Relaxed structures: Sc3SnO

In Sc3SnO, every Sn atom was replaced by Ti or Pb. Each began in the structure of Sc3SnO, and the atoms and the lattice relaxed within its symmetry.

Sc3SnO (Pm-3m), relaxed in r2SCAN (our DFT code):
{"group": "Pm-3m", "cell": {"a": 4.434}, "sites": [["O", "1b", 0.5, 0.5, 0.5], ["Sc", "3c", 0, 0.5, 0.5], ["Sn", "1a", 0, 0, 0]]}

Sc3SnO (Pm-3m), relaxed in PBEsol (our DFT code):
{"group": "Pm-3m", "cell": {"a": 4.393}, "sites": [["O", "1b", 0.5, 0.5, 0.5], ["Sc", "3c", 0, 0.5, 0.5], ["Sn", "1a", 0, 0, 0]]}

Sc3SnO (Pm-3m), relaxed in LDA (VASP):
{"group": "Pm-3m", "cell": {"a": 4.352}, "sites": [["O", "1b", 0.5, 0.5, 0.5], ["Sc", "3c", 0, 0.5, 0.5], ["Sn", "1a", 0, 0, 0]]}

Sc3SnO (Pm-3m), relaxed in SCAN (VASP):
{"group": "Pm-3m", "cell": {"a": 4.436}, "sites": [["O", "1b", 0.5, 0.5, 0.5], ["Sc", "3c", 0, 0.5, 0.5], ["Sn", "1a", 0, 0, 0]]}

Sc3SnO (Pm-3m), relaxed in HSE06 (our DFT code):
{"group": "Pm-3m", "cell": {"a": 4.428}, "sites": [["O", "1b", 0.5, 0.5, 0.5], ["Sc", "3c", 0, 0.5, 0.5], ["Sn", "1a", 0, 0, 0]]}

Sc3TiO (Pm-3m), spin-polarized, not the ground state, relaxed in PBEsol (our DFT code):
{"group": "Pm-3m", "cell": {"a": 4.402}, "sites": [["O", "1b", 0.5, 0.5, 0.5], ["Sc", "3c", 0, 0.5, 0.5], ["Ti", "1a", 0, 0, 0]]}

Sc3TiO (Pm-3m), spin-polarized, not the ground state, relaxed in LDA (VASP) (doubtful):
{"group": "Pm-3m", "cell": {"a": 4.337}, "sites": [["O", "1b", 0.5, 0.5, 0.5], ["Sc", "3c", 0, 0.5, 0.5], ["Ti", "1a", 0, 0, 0]]}

Sc3TiO (Pm-3m), spin-polarized, not the ground state, relaxed in SCAN (VASP):
{"group": "Pm-3m", "cell": {"a": 4.477}, "sites": [["O", "1b", 0.5, 0.5, 0.5], ["Sc", "3c", 0, 0.5, 0.5], ["Ti", "1a", 0, 0, 0]]}

Sc3TiO (Pm-3m), spin-polarized, not the ground state, relaxed in HSE06 (our DFT code):
{"group": "Pm-3m", "cell": {"a": 4.481}, "sites": [["O", "1b", 0.5, 0.5, 0.5], ["Sc", "3c", 0, 0.5, 0.5], ["Ti", "1a", 0, 0, 0]]}

Sc3PbO (Pm-3m), relaxed in PBEsol (our DFT code):
{"group": "Pm-3m", "cell": {"a": 4.424}, "sites": [["O", "1b", 0.5, 0.5, 0.5], ["Pb", "1a", 0, 0, 0], ["Sc", "3c", 0, 0.5, 0.5]]}

Sc3PbO (Pm-3m), relaxed in LDA (VASP):
{"group": "Pm-3m", "cell": {"a": 4.383}, "sites": [["O", "1b", 0.5, 0.5, 0.5], ["Pb", "1a", 0, 0, 0], ["Sc", "3c", 0, 0.5, 0.5]]}

Sc3PbO (Pm-3m), relaxed in SCAN (VASP):
{"group": "Pm-3m", "cell": {"a": 4.467}, "sites": [["O", "1b", 0.5, 0.5, 0.5], ["Pb", "1a", 0, 0, 0], ["Sc", "3c", 0, 0.5, 0.5]]}

Sc3PbO (Pm-3m), relaxed in HSE06 (our DFT code):
{"group": "Pm-3m", "cell": {"a": 4.458}, "sites": [["O", "1b", 0.5, 0.5, 0.5], ["Pb", "1a", 0, 0, 0], ["Sc", "3c", 0, 0.5, 0.5]]}

Sc3TiO (Pm-3m), held on the lattice of Sc3SnO, spin-polarized, relaxed in r2SCAN (our DFT code):
{"group": "Pm-3m", "cell": {"a": 4.434}, "sites": [["O", "1b", 0.5, 0.5, 0.5], ["Sc", "3c", 0, 0.5, 0.5], ["Ti", "1a", 0, 0, 0]]}

Sc3TiO (Pm-3m), held on the lattice of Sc3SnO, spin-polarized, relaxed in PBEsol (our DFT code):
{"group": "Pm-3m", "cell": {"a": 4.393}, "sites": [["O", "1b", 0.5, 0.5, 0.5], ["Sc", "3c", 0, 0.5, 0.5], ["Ti", "1a", 0, 0, 0]]}

Sc3TiO (Pm-3m), held on the lattice of Sc3SnO, spin-polarized, relaxed in LDA (VASP) (doubtful):
{"group": "Pm-3m", "cell": {"a": 4.352}, "sites": [["O", "1b", 0.5, 0.5, 0.5], ["Sc", "3c", 0, 0.5, 0.5], ["Ti", "1a", 0, 0, 0]]}

Sc3TiO (Pm-3m), held on the lattice of Sc3SnO, spin-polarized, relaxed in SCAN (VASP):
{"group": "Pm-3m", "cell": {"a": 4.436}, "sites": [["O", "1b", 0.5, 0.5, 0.5], ["Sc", "3c", 0, 0.5, 0.5], ["Ti", "1a", 0, 0, 0]]}

Sc3TiO (Pm-3m), held on the lattice of Sc3SnO, spin-polarized, relaxed in HSE06 (our DFT code):
{"group": "Pm-3m", "cell": {"a": 4.428}, "sites": [["O", "1b", 0.5, 0.5, 0.5], ["Sc", "3c", 0, 0.5, 0.5], ["Ti", "1a", 0, 0, 0]]}
